Relaxed structures: MnNi5Al4

In MnNi5Al4, every Al atom was replaced by Ga or In. Each began in the structure of MnNi5Al4, and the atoms and the lattice relaxed within its symmetry.

MnNi5Al4 (P4/mmm), spin-polarized, relaxed in PBEsol (VASP):
{"group": "P4/mmm", "cell": {"a": 2.857, "c": 14.388}, "sites": [["Al", "2g", 0, 0, 0.199], ["Al", "2g", 0, 0, 0.3999], ["Mn", "1a", 0, 0, 0], ["Ni", "1d", 0.5, 0.5, 0.5], ["Ni", "2h", 0.5, 0.5, 0.1003], ["Ni", "2h", 0.5, 0.5, 0.3001]]}

MnNi5Ga4 (P4/mmm), held on the lattice of MnNi5Al4, spin-polarized, relaxed in PBEsol (VASP):
{"group": "P4/mmm", "cell": {"a": 2.857, "c": 14.388}, "sites": [["Ga", "2g", 0, 0, 0.1975], ["Ga", "2g", 0, 0, 0.3995], ["Mn", "1a", 0, 0, 0], ["Ni", "1d", 0.5, 0.5, 0.5], ["Ni", "2h", 0.5, 0.5, 0.0998], ["Ni", "2h", 0.5, 0.5, 0.2994]]}
